Computed properties of CsRb7O4 (P-43m)

CsRb7O4 was built from Rb2O (Fm-3m) by replacing 12.5% of the Rb by Cs in an ordered pattern.

Method
We optimised the atoms and lattice with plane-wave PBEsol in VASP, keeping the symmetry. We then ran the hybrid HSE06@PBE (GPAW) on the result. For comparison we relaxed it with the machine-learned potential MACE-MPA-0.

Computing times, on virtual CPUs of a shared server
Method | k-points | One run
PBEsol (VASP) | 4×4×4 | not given
HSE06@PBE (GPAW) | 2×2×2 | 3.4 min on 4 CPUs
MACE-MPA-0 | n/a | under 1 s on 1 CPU
One run is the wall time to compute the 12-atom cell from scratch, at fixed geometry with those k-points, plus any analysis of its bands, orbitals and charges, which differs between methods.

Properties
Band gap (eV): PBEsol gives 1.46, HSE06@PBE gives 2.94
Formation energy (eV/atom): PBEsol gives −0.992, MACE-MPA-0 gives −0.988
Volume per atom (Å³): PBEsol gives 25.67, MACE-MPA-0 gives 27.11
Harmonic-mean electron mass (m_e): PBEsol gives 0.342
Harmonic-mean hole mass (m_e): PBEsol gives 2.87

In PBEsol the gap is direct in this ordered cell; the valence edge is mainly O p; the conduction edge is mainly Rb s.

Stability
At 0 K, MACE-MPA-0 finds a vibration that is very soft or unstable. Its PBEsol energy of mixing from Rb2O and Cs2O in the Fm-3m structure is +4 meV/atom.

Structure
{"space_group": "P-43m (No. 215)", "abc_angstrom": [6.754, 6.754, 6.754], "angles": [90, 90, 90], "sites": [["O", "4e", 0.2473, 0.2473, 0.7527], ["Cs", "1b", 0.5, 0.5, 0.5], ["Rb", "3d", 0, 0, 0.5], ["Rb", "1a", 0, 0, 0], ["Rb", "3c", 0, 0.5, 0.5]]}